Relaxed structures: YAlN2

Hydrostatic pressure was applied to YAlN2. The atoms and the lattice relaxed at each pressure.

YAlN2 (P3m1), at 1.5 GPa, relaxed in PBEsol (VASP):
{"group": "P3m1", "cell": {"a": 3.446, "c": 5.421}, "sites": [["Al", "1a", 0, 0, 0.9934], ["N", "1a", 0, 0, 0.6516], ["N", "1c", "2/3", "1/3", 0.0819], ["Y", "1c", "2/3", "1/3", 0.5094]]}

YAlN2 (P3m1), at 3 GPa, relaxed in PBEsol (VASP):
{"group": "P3m1", "cell": {"a": 3.433, "c": 5.407}, "sites": [["Al", "1a", 0, 0, 0.9938], ["N", "1a", 0, 0, 0.6519], ["N", "1c", "2/3", "1/3", 0.0818], ["Y", "1c", "2/3", "1/3", 0.5089]]}

YAlN2 (P3m1), at 6 GPa, relaxed in PBEsol (VASP):
{"group": "P3m1", "cell": {"a": 3.408, "c": 5.381}, "sites": [["Al", "1a", 0, 0, 0.9944], ["N", "1a", 0, 0, 0.6525], ["N", "1c", "2/3", "1/3", 0.0815], ["Y", "1c", "2/3", "1/3", 0.5079]]}
